Relaxed structures: GeO2

Films of GeO2 with (001) faces were cut to different thicknesses. Each has the bulk's composition, and bare surfaces. The in-plane lattice was held at the bulk's, and all atoms relaxed.

GeO2 (P21/c), relaxed in HSE06:
{"group": "P2_1/c", "cell": {"a": 7.332, "b": 4.319, "c": 5.311, "beta": 101.94}, "sites": [["Ge", "2a", 0, 0, 0], ["Ge", "4e", 0.3347, 0.0034, 0.7944], ["O", "4e", 0.111, 0.7145, 0.2644], ["O", "4e", 0.2222, 0.2281, 0.0351], ["O", "4e", 0.4462, 0.7324, 0.5976]]}

GeO2 (P21/c), relaxed in PBEsol:
{"group": "P2_1/c", "cell": {"a": 7.38, "b": 4.334, "c": 5.342, "beta": 101.95}, "sites": [["Ge", "2a", 0, 0, 0], ["Ge", "4e", 0.3347, 0.0034, 0.7938], ["O", "4e", 0.1116, 0.7166, 0.2656], ["O", "4e", 0.2216, 0.23, 0.0326], ["O", "4e", 0.4467, 0.7338, 0.596]]}

GeO2 (P21/c), relaxed in r2SCAN:
{"group": "P2_1/c", "cell": {"a": 7.348, "b": 4.32, "c": 5.321, "beta": 101.96}, "sites": [["Ge", "2a", 0, 0, 0], ["Ge", "4e", 0.3347, 0.0033, 0.7943], ["O", "4e", 0.1111, 0.7157, 0.2648], ["O", "4e", 0.2221, 0.2291, 0.0345], ["O", "4e", 0.4463, 0.7332, 0.5972]]}

The (001) surface of GeO2 (P21/c), 4.4 Å film, relaxed in HSE06:
15
Lattice="7.3321 0 0 0 4.3189 0 0 0 17.2231" pbc="T T F"
O 4.278 1.327 6.394
O 1.872 3.501 6.984
O 7.095 0.741 7.276
Ge 3.024 2.281 7.26
Ge 5.43 0.514 7.463
O 4.46 3.326 7.998
O 2.399 1.25 8.471
Ge 1.099 0 8.612
O 7.132 3.069 8.752
O 5.07 0.993 9.225
Ge 4.101 3.805 9.76
O 2.435 3.578 9.947
Ge 6.506 2.038 9.963
O 0.326 0.818 10.239
O 5.252 2.992 10.829

The (001) surface of GeO2 (P21/c), 4.4 Å film, relaxed in PBEsol:
15
Lattice="7.3802 0 0 0 4.3341 0 0 0 17.2231" pbc="T T F"
O 4.321 1.327 6.369
O 1.879 3.501 6.967
O 7.161 0.77 7.255
Ge 3.053 2.281 7.259
Ge 5.482 0.52 7.463
O 4.498 3.326 7.997
O 2.448 1.237 8.498
Ge 1.106 0 8.612
O 7.144 3.097 8.725
O 5.095 1.008 9.226
Ge 4.111 3.814 9.76
Ge 6.54 2.053 9.964
O 2.432 3.564 9.968
O 0.334 0.833 10.256
O 5.272 3.008 10.854

The (001) surface of GeO2 (P21/c), 4.4 Å film, relaxed in r2SCAN:
15
Lattice="7.3478 0 0 0 4.32 0 0 0 17.2231" pbc="T T F"
O 4.285 1.324 6.384
O 1.878 3.508 6.976
O 7.111 0.748 7.266
Ge 3.03 2.282 7.257
Ge 5.442 0.515 7.458
O 4.469 3.322 8
O 2.4 1.258 8.48
Ge 1.101 0 8.612
O 7.151 3.062 8.743
O 5.081 0.998 9.223
Ge 4.109 3.805 9.765
Ge 6.521 2.038 9.966
O 2.44 3.572 9.957
O 0.325 0.812 10.247
O 5.266 2.996 10.839

The (001) surface of GeO2 (P21/c), 7.0 Å film, relaxed in HSE06:
24
Lattice="7.3321 0 0 0 4.3189 0 0 0 19.8364" pbc="T T F"
O 4.837 1.286 6.492
O 2.101 3.067 6.737
O 0.15 0.65 7.168
Ge 3.516 2.175 7.241
Ge 5.84 0.298 7.681
O 4.469 3.458 8.046
Ge 1.274 3.915 8.119
O 2.72 1.023 8.324
O 6.934 3.223 8.7
O 5.297 1.11 9.212
O 2.21 3.356 9.55
Ge 3.649 0.103 9.664
Ge 6.43 2.262 10.172
O 0.538 1.196 10.286
O 4.783 3.27 10.625
O 3.146 1.064 11.136
O 0.028 3.183 11.512
Ge 1.474 1.755 11.717
O 5.611 1.299 11.791
Ge 4.24 2.458 12.155
Ge 6.564 0.015 12.595
O 2.598 2.81 12.669
O 0.647 0.908 13.1
O 5.243 3.445 13.344

The (001) surface of GeO2 (P21/c), 7.0 Å film, relaxed in PBEsol:
24
Lattice="7.3802 0 0 0 4.3341 0 0 0 19.8364" pbc="T T F"
O 4.865 1.297 6.469
O 2.105 3.078 6.72
O 0.154 0.666 7.144
Ge 3.531 2.179 7.242
Ge 5.88 0.302 7.669
O 4.489 3.472 8.056
Ge 1.28 3.934 8.125
O 2.713 1.028 8.337
O 6.972 3.23 8.68
O 5.318 1.123 9.202
O 2.221 3.348 9.573
Ge 3.674 0.093 9.666
Ge 6.472 2.26 10.17
O 0.545 1.181 10.263
O 4.828 3.29 10.634
O 3.174 1.063 11.157
O 0.053 3.195 11.5
Ge 1.485 1.767 11.711
O 5.657 1.305 11.781
Ge 4.266 2.469 12.167
Ge 6.615 0.012 12.595
O 2.612 2.833 12.692
O 0.661 0.911 13.116
O 5.28 3.464 13.368

The (001) surface of GeO2 (P21/c), 7.0 Å film, relaxed in r2SCAN:
24
Lattice="7.3478 0 0 0 4.32 0 0 0 19.8364" pbc="T T F"
O 4.839 1.288 6.487
O 2.093 3.072 6.742
O 0.148 0.666 7.168
Ge 3.511 2.173 7.242
Ge 5.849 0.296 7.676
O 4.47 3.455 8.051
Ge 1.271 3.925 8.134
O 2.714 1.023 8.334
O 6.943 3.221 8.695
O 5.303 1.11 9.209
O 2.21 3.348 9.57
Ge 3.659 0.093 9.667
Ge 6.442 2.253 10.169
O 0.544 1.188 10.266
O 4.798 3.27 10.628
O 3.158 1.061 11.142
O 0.04 3.183 11.502
Ge 1.483 1.766 11.702
O 5.632 1.295 11.785
Ge 4.252 2.456 12.16
Ge 6.59 0.013 12.595
O 2.606 2.826 12.668
O 0.661 0.912 13.095
O 5.262 3.448 13.35

The (001) surface of GeO2 (P21/c), 9.6 Å film, relaxed in HSE06:
33
Lattice="7.3321 0 0 0 4.3189 0 0 0 22.4498" pbc="T T F"
O 4.8 1.15 6.511
O 2.083 2.942 6.833
O 0.152 0.578 7.13
Ge 3.501 2.037 7.294
Ge 5.859 0.189 7.686
O 4.461 3.329 8.086
Ge 1.26 3.883 8.152
O 2.714 0.857 8.373
O 6.924 3.187 8.693
O 5.302 1.012 9.194
O 2.209 3.257 9.654
Ge 3.758 4.269 9.711
O 0.571 1.235 10.128
Ge 6.386 2.201 10.202
O 4.837 3.135 10.675
O 3.226 1.088 11.008
Ge 1.649 2.159 11.225
O 0.071 3.231 11.442
O 5.792 1.184 11.775
Ge 4.243 2.118 12.248
O 2.726 3.084 12.322
Ge 6.871 0.05 12.739
O 1.088 1.062 12.796
O 5.327 3.307 13.256
O 3.705 1.132 13.757
O 0.583 3.462 14.077
Ge 2.038 0.436 14.297
O 6.169 0.99 14.363
Ge 4.771 4.13 14.764
Ge 7.128 2.282 15.155
O 3.145 3.741 15.32
O 1.215 1.377 15.617
O 5.829 3.169 15.939

The (001) surface of GeO2 (P21/c), 9.6 Å film, relaxed in PBEsol:
33
Lattice="7.3802 0 0 0 4.3341 0 0 0 22.4498" pbc="T T F"
O 4.833 1.174 6.476
O 2.089 2.961 6.801
O 0.157 0.603 7.098
Ge 3.52 2.052 7.285
Ge 5.899 0.205 7.664
O 4.487 3.35 8.086
Ge 1.264 3.907 8.142
O 2.718 0.873 8.377
O 6.963 3.196 8.663
O 5.327 1.03 9.181
O 2.225 3.26 9.65
Ge 3.783 4.283 9.706
O 0.576 1.229 10.111
Ge 6.428 2.209 10.194
O 4.873 3.155 10.685
O 3.242 1.086 11.02
Ge 1.659 2.167 11.225
O 0.077 3.248 11.429
O 5.826 1.179 11.765
Ge 4.271 2.125 12.255
O 2.743 3.106 12.339
Ge 6.916 0.051 12.743
O 1.094 1.074 12.799
O 5.372 3.304 13.269
O 3.737 1.138 13.786
O 0.601 3.461 14.072
Ge 2.055 0.427 14.308
O 6.212 0.984 14.364
Ge 4.801 4.129 14.786
Ge 7.179 2.282 15.164
O 3.162 3.731 15.352
O 1.23 1.373 15.649
O 5.866 3.16 15.973

The (001) surface of GeO2 (P21/c), 9.6 Å film, relaxed in r2SCAN:
33
Lattice="7.3478 0 0 0 4.32 0 0 0 22.4498" pbc="T T F"
O 4.802 1.165 6.502
O 2.072 2.959 6.832
O 0.146 0.603 7.128
Ge 3.495 2.049 7.291
Ge 5.864 0.198 7.677
O 4.461 3.336 8.088
Ge 1.253 3.904 8.163
O 2.711 0.87 8.38
O 6.932 3.19 8.686
O 5.309 1.019 9.192
O 2.212 3.259 9.662
Ge 3.766 4.272 9.712
O 0.574 1.229 10.115
Ge 6.399 2.198 10.198
O 4.847 3.141 10.679
O 3.232 1.089 11.014
Ge 1.652 2.16 11.225
O 0.073 3.231 11.436
O 5.805 1.179 11.77
Ge 4.254 2.122 12.252
O 2.73 3.091 12.334
Ge 6.887 0.048 12.738
O 1.093 1.061 12.788
O 5.343 3.301 13.258
O 3.72 1.13 13.764
O 0.594 3.45 14.07
Ge 2.052 0.416 14.287
O 6.191 0.984 14.361
Ge 4.788 4.122 14.773
Ge 7.158 2.271 15.159
O 3.158 3.717 15.322
O 1.232 1.361 15.618
O 5.851 3.155 15.948
